Crystal record: PtNiCo2 (P4mm)

PtNiCo2 was modelled from PtNiSi2 (Pmm2; itself made from NiSi by substitution) by replacing Si by Co.

Method
VASP relaxed the cell in PBEsol, with PBE PAW potentials (Co, Ni, Pt), a 500 eV cutoff, Gaussian smearing of 0.1 eV. A copy was also relaxed with the machine-learned potential PET-OMat-S.

Computing times, on virtual CPUs of a shared server
Method | k-points | One run
PBEsol (VASP) | 12×12×8 | 2.8 min on 1 CPU
r2SCAN (VASP) | 12×12×8 | 4.5 min on 4 CPUs
PET-OMat-S | n/a | under 1 s on 1 CPU
One run is the wall time to compute the 4-atom cell from scratch, at fixed geometry with those k-points, plus any analysis of its bands, orbitals and charges, which differs between methods.

The cell's proportions changed by 26% as it relaxed. A machine-learned potential finds that this structure, once disturbed, distorts and gains at least 74 meV per atom. The plasma energy is the unscreened one, from the bands' slopes on the Fermi surface, which was sampled on a fine grid of its own, and not on the k-mesh. It is not the plasmon's energy, which is shifted by transitions between bands. Among metals that have been measured, Drude fits to optical data mostly come within 10% of such values for simple and noble metals. They are up to about 40% lower for transition metals and their compounds, and lower still for strongly correlated ones. The mean over directions is a root mean square. Spin-orbit coupling can matter with Pt: in tests on metals with 5d elements, it lowered the plasma energy by 5% typically and 17% at most. Bulk PtNiCo2 was computed with parallel spins. At its relaxed geometry under PBEsol, the lower of two antiparallel starts ends about 35 meV per magnetic atom higher, and no other order was tried.

Properties
Formation energy (eV/atom): PBEsol gives 0.052, PET-OMat-S gives 0.029
Spin moment per atom (μB): PBEsol gives 1.13
Volume per atom (Å³): PBEsol gives 11.75, PET-OMat-S gives 12.25
Drude plasma energy (mean over directions), in eV: PBEsol gives 5.26

It has no band gap in PBEsol, and the states at the Fermi level are mainly Co d and Ni d.

Stability
At 0 K, PBEsol finds no imaginary vibration at the zone centre, though PET-OMat-S finds it unstable against strain. In PBEsol it is unstable against its elements.

Structure
data_PtNiCo2
_symmetry_space_group_name_H-M 'P4mm'
_symmetry_Int_Tables_number 99
_cell_length_a 2.929
_cell_length_b 2.929
_cell_length_c 5.476
_cell_angle_alpha 90
_cell_angle_beta 90
_cell_angle_gamma 90
loop_
_atom_site_label
_atom_site_fract_x
_atom_site_fract_y
_atom_site_fract_z
Co1 0 0 0.1252
Co2 0.5 0.5 0.906
Ni1 0.5 0.5 0.3466
Pt1 0 0 0.6222